Monoclinic K2SnGeO4 from first principles

This crystal was modelled from Cs2PbGeO4 (C2; itself made from RbSbO2 by substitution) by replacing Cs by K, then replacing Pb by Sn.

We optimised the atoms and lattice with plane-wave PBEsol in VASP, keeping the symmetry. We then ran the hybrid HSE06 (PySCF) on the result. For comparison we relaxed it with the machine-learned potential SevenNet-0.

Computing times, on virtual CPUs of a shared Intel Xeon server
Method | k-points | One run
PBEsol (VASP) | 5×5×5 | not given
LAK (VASP) | 5×5×5 | not given
HSE06 (PySCF) | 3×3×3 | 4.2 h on 1 CPU
SevenNet-0 | n/a | under 1 s on 1 CPU
One run is the wall time to compute the 8-atom cell from scratch, at fixed geometry with those k-points, plus any analysis of its bands, orbitals and charges, which differs between methods.

A machine-learned potential finds that this structure, once disturbed, distorts and gains at least 29 meV per atom. The HSE06 k-mesh misses a band edge, which was reached by a step of 0.11 eV along the PBEsol bands.

The crystal is monoclinic (C2). Its primitive cell in POSCAR format:
K2SnGeO4
1.0
3.9321 -3.6069 -0.62
3.9321 3.6069 -0.62
-3.836 0 5.381
O Ge K Sn
4 1 2 1
Direct
0.6028 0.9657 0.6771
0.0343 0.3972 0.3229
0.9475 0.7522 0.0434
0.2478 0.0525 0.9566
0.9498 0.0502 0
0.6574 0.3426 0.5
0.4257 0.5743 0
0.1347 0.8653 0.5

Sn has 4 O at 2.13 to 2.36 Å; Ge has 4 O at 1.77 to 1.81 Å.

Property | Method and value
Band gap (eV) | PBEsol gives 2.45, HSE06 gives 3.52
Formation energy (eV/atom) | PBEsol gives −1.647, SevenNet-0 gives −1.632
Volume per atom (Å³) | PBEsol gives 16.93, SevenNet-0 gives 17.76
Mean static permittivity | PBEsol gives 13.7
Harmonic-mean electron mass (m_e) | PBEsol gives 1.198
Mean electronic permittivity | PBEsol gives 3.94

In PBEsol the gap is indirect; the valence edge is mainly O p and Sn s.

At 0 K, PBEsol finds almost no stiffness against one strain, though PBEsol in the program ABINIT finds no imaginary vibration at the zone centre.